Cr3TlB4 (Pmmm)

Cr3TlB4 was modelled from Cr3AlB4 (Pmmm) by replacing Al by Tl.

Quantum ESPRESSO relaxed the cell in PBEsol, with GBRV 1.5 ultrasoft PBEsol pseudopotentials, cutoffs of 50 Ry for the orbitals and 400 Ry for the density, and Gaussian smearing of 0.1 eV. A copy was also relaxed with the machine-learned potential PET-OMat-S, r2SCAN (VASP) and PBE (VASP).

Computing times, on virtual CPUs of a shared server
Method | k-points | One run
PBEsol (Quantum ESPRESSO) | 13×13×5 | 2.4 min on 16 CPUs
PBE (VASP) | 13×13×5 | not given
r2SCAN (VASP) | 13×13×5 | not given
PET-OMat-S | n/a | under 1 s on 1 CPU
One run is the wall time to compute the 8-atom cell from scratch, at fixed geometry with those k-points, plus any analysis of its bands, orbitals and charges, which differs between methods.

A machine-learned potential finds that this structure, once disturbed, distorts and gains at least 26 meV per atom. The density of states is a broadened average over interpolated bands, and can be 20% or more from the value at the Fermi level itself. The spins were started parallel, and another order may lie lower.

The crystal is orthorhombic, Pmmm (No. 47), with a = 2.913 Å, b = 2.922 Å, c = 9.102 Å. Its sites are B 2s (1/2, 0, 0.096), 2t (1/2, 1/2, 0.196); Tl 1h (1/2, 1/2, 1/2); Cr 2q (0, 0, 0.261), 1e (0, 1/2, 0).

Method | Formation energy (eV/atom) | Spin moment per atom (μB) | Volume per atom (Å³) | Density of states at E_F (states/eV per atom)
PBEsol | −0.178 | 0.10 | 9.68 | 0.64
PET-OMat-S | −0.129 | n/a | 10.28 | n/a
r2SCAN | n/a | 0.85 | n/a | 0.51
PBE | −0.114 | 0.15 | 10.08 | 0.58

It has no band gap in PBEsol, and the states at the Fermi level are mainly Cr d.

At 0 K, PET-OMat-S finds it unstable against strain.